Magnetic moments of Ca2CoVO6 (Cm)

The starting structure is that of BaCoO3 (Cm), with the Co on one of its sites replaced by V, and Ba replaced by Ca.

VASP relaxed the atoms and the lattice in PBE+U, with PBE PAW potentials (O, Ca_pv, V_pv, Co), a 520 eV cutoff, Gaussian smearing of 0.05 eV, U = 3.25 eV on V d, U = 3.32 eV on Co d and 5×5×5 k-points along the computed cell's own vectors. r2SCAN was run once at that geometry, with no U, from the same starting spins. The spins are collinear and spin–orbit coupling is left out, so no moment has an orbital part. An atom's moment is the part within a sphere round it, so the atoms' moments needn't add up to the cell's.

Computing times, on virtual CPUs of a shared server
Method | k-points | Work | Runs | Total CPU time
PBE+U (VASP) | 5×5×5 | 1 cell of 10 atoms, relaxed | 52 | 11 h
r2SCAN (VASP) | 5×5×5 | 1 cell of 10 atoms, fixed geometry | 1 | 13 min
A total includes any relaxation, mostly from another method's geometry, and further runs for band edges, spin states, other properties or references, whose cells and meshes can differ.

The atoms moved far, or the cell changed much in shape, as it relaxed. So its bonds may not be those of the starting structure. The PBE+U formation energy is against the pure elements, each relaxed by the same method but with no U on V or Co. It includes the fitted corrections of Wang et al. (2021) that the Materials Project uses: −0.687 eV for each O, −1.700 eV for each V and −1.638 eV for each Co. In a test on known compounds, such values lay typically 0.05 eV per atom from measured enthalpies, and over 0.18 in one case of ten. It doesn't show whether the crystal is stable against other compounds.

The crystal is monoclinic (Cm). Its 10-atom cell in extended XYZ format, in Å:
10
Lattice="4.9519 -2.6535 -0.7341 4.9519 2.6535 -0.7341 -0.7494 0 4.7691" pbc="T T T"
O 7.626 0 3.107
O 3.736 -1.408 1.568
O 5.583 1.369 -0.581
O 5.583 -1.369 -0.581
O 3.736 1.408 1.568
O 1.061 0 2.678
Ca 3.496 0 -0.423
Ca 6.596 0 1.023
V -0.521 0 3.615
Co 9.625 0 -0.237

Spin moments in μB, in the same order of atoms:
PBE+U: 0.00 0.00 0.00 0.00 0.00 0.00 0.00 0.00 0.00 0.00
r2SCAN: 0.00 0.00 0.00 0.00 0.00 0.00 0.00 0.00 0.00 0.00

Net spin moment of the 10-atom cell: PBE+U gives 0.00 μB, r2SCAN gives 0.00 μB
Formation energy: PBE+U gives −2.479 eV/atom
Volume: PBE+U gives 12.24 Å³ per atom

In PBE+U the state given has no atom with a moment of 0.1 μB or more, and a gap at the computed k-points. Its spins started with sizes of 3 μB on V and 0.6 μB on Co. The crystal was first relaxed from a start with parallel spins, and two other patterns of signs were then tried at that geometry. Both ended with much the same moments as the first. An order that wasn't tried may lie lower. The same was done from high starting moments on Co, which ended 22 meV per atom higher, with up to 2.9 μB on Co. The relaxation kept the symmetry of the atoms and their starting spins. Any distortions of under 0.02 Å were then averaged out.